Relaxed structures: Al4NPAs2

In Al4NPAs2, every Al atom was replaced by B, Ga or In. Each began in the structure of Al4NPAs2, and the atoms and the lattice relaxed within its symmetry.

B4NPAs2 (R3m), unstable to distortion according to a learned potential, relaxed in r2SCAN (VASP):
{"group": "R3m", "cell": {"a": 3.186, "c": 30.914}, "sites": [["As", "3a", 0, 0, 0.3185], ["As", "3a", 0, 0, 0.5616], ["B", "3a", 0, 0, 0.0107], ["B", "3a", 0, 0, 0.2522], ["B", "3a", 0, 0, 0.4942], ["B", "3a", 0, 0, 0.7444], ["N", "3a", 0, 0, 0.0613], ["P", "3a", 0, 0, 0.807]]}

B4NPAs2 (R3m), unstable to distortion according to a learned potential, relaxed in PBEsol (VASP):
{"group": "R3m", "cell": {"a": 3.175, "c": 30.889}, "sites": [["As", "3a", 0, 0, 0.4386], ["As", "3a", 0, 0, 0.6815], ["B", "3a", 0, 0, 0.2559], ["B", "3a", 0, 0, 0.5058], ["B", "3a", 0, 0, 0.7477], ["B", "3a", 0, 0, 0.9889], ["N", "3a", 0, 0, 0.9385], ["P", "3a", 0, 0, 0.1931]]}

Ga4NPAs2 (R3m), unstable to distortion according to a learned potential, relaxed in r2SCAN (VASP):
{"group": "R3m", "cell": {"a": 3.787, "c": 37.1}, "sites": [["As", "3a", 0, 0, 0.4391], ["As", "3a", 0, 0, 0.6821], ["Ga", "3a", 0, 0, 0.2567], ["Ga", "3a", 0, 0, 0.5049], ["Ga", "3a", 0, 0, 0.7474], ["Ga", "3a", 0, 0, 0.9896], ["N", "3a", 0, 0, 0.9371], ["P", "3a", 0, 0, 0.1932]]}

Ga4NPAs2 (R3m), unstable to distortion according to a learned potential, relaxed in PBEsol (VASP):
{"group": "R3m", "cell": {"a": 3.777, "c": 37.134}, "sites": [["As", "3a", 0, 0, 0.3179], ["As", "3a", 0, 0, 0.5607], ["Ga", "3a", 0, 0, 0.0109], ["Ga", "3a", 0, 0, 0.2527], ["Ga", "3a", 0, 0, 0.4949], ["Ga", "3a", 0, 0, 0.7431], ["N", "3a", 0, 0, 0.0631], ["P", "3a", 0, 0, 0.8067]]}

In4NPAs2 (R3m), relaxed in r2SCAN (VASP):
{"group": "R3m", "cell": {"a": 4.091, "c": 40.382}, "sites": [["As", "3a", 0, 0, 0.3175], ["As", "3a", 0, 0, 0.5606], ["In", "3a", 0, 0, 0.0101], ["In", "3a", 0, 0, 0.2528], ["In", "3a", 0, 0, 0.4954], ["In", "3a", 0, 0, 0.7433], ["N", "3a", 0, 0, 0.0637], ["P", "3a", 0, 0, 0.8067]]}

In4NPAs2 (R3m), relaxed in PBEsol (VASP):
{"group": "R3m", "cell": {"a": 4.069, "c": 40.348}, "sites": [["As", "3a", 0, 0, 0.4397], ["As", "3a", 0, 0, 0.6826], ["In", "3a", 0, 0, 0.2568], ["In", "3a", 0, 0, 0.5048], ["In", "3a", 0, 0, 0.7471], ["In", "3a", 0, 0, 0.9895], ["N", "3a", 0, 0, 0.9361], ["P", "3a", 0, 0, 0.1934]]}

Ga4NPAs2 (R3m), held on the lattice of Al4NPAs2, relaxed in r2SCAN (VASP):
{"group": "R3m", "cell": {"a": 3.761, "c": 37.037}, "sites": [["As", "3a", 0, 0, 0.4392], ["As", "3a", 0, 0, 0.6822], ["Ga", "3a", 0, 0, 0.2567], ["Ga", "3a", 0, 0, 0.5049], ["Ga", "3a", 0, 0, 0.7473], ["Ga", "3a", 0, 0, 0.9895], ["N", "3a", 0, 0, 0.937], ["P", "3a", 0, 0, 0.1933]]}

Ga4NPAs2 (R3m), held on the lattice of Al4NPAs2, relaxed in PBEsol (VASP):
{"group": "R3m", "cell": {"a": 3.757, "c": 37.147}, "sites": [["As", "3a", 0, 0, 0.4394], ["As", "3a", 0, 0, 0.6822], ["Ga", "3a", 0, 0, 0.2569], ["Ga", "3a", 0, 0, 0.505], ["Ga", "3a", 0, 0, 0.7472], ["Ga", "3a", 0, 0, 0.989], ["N", "3a", 0, 0, 0.9368], ["P", "3a", 0, 0, 0.1934]]}
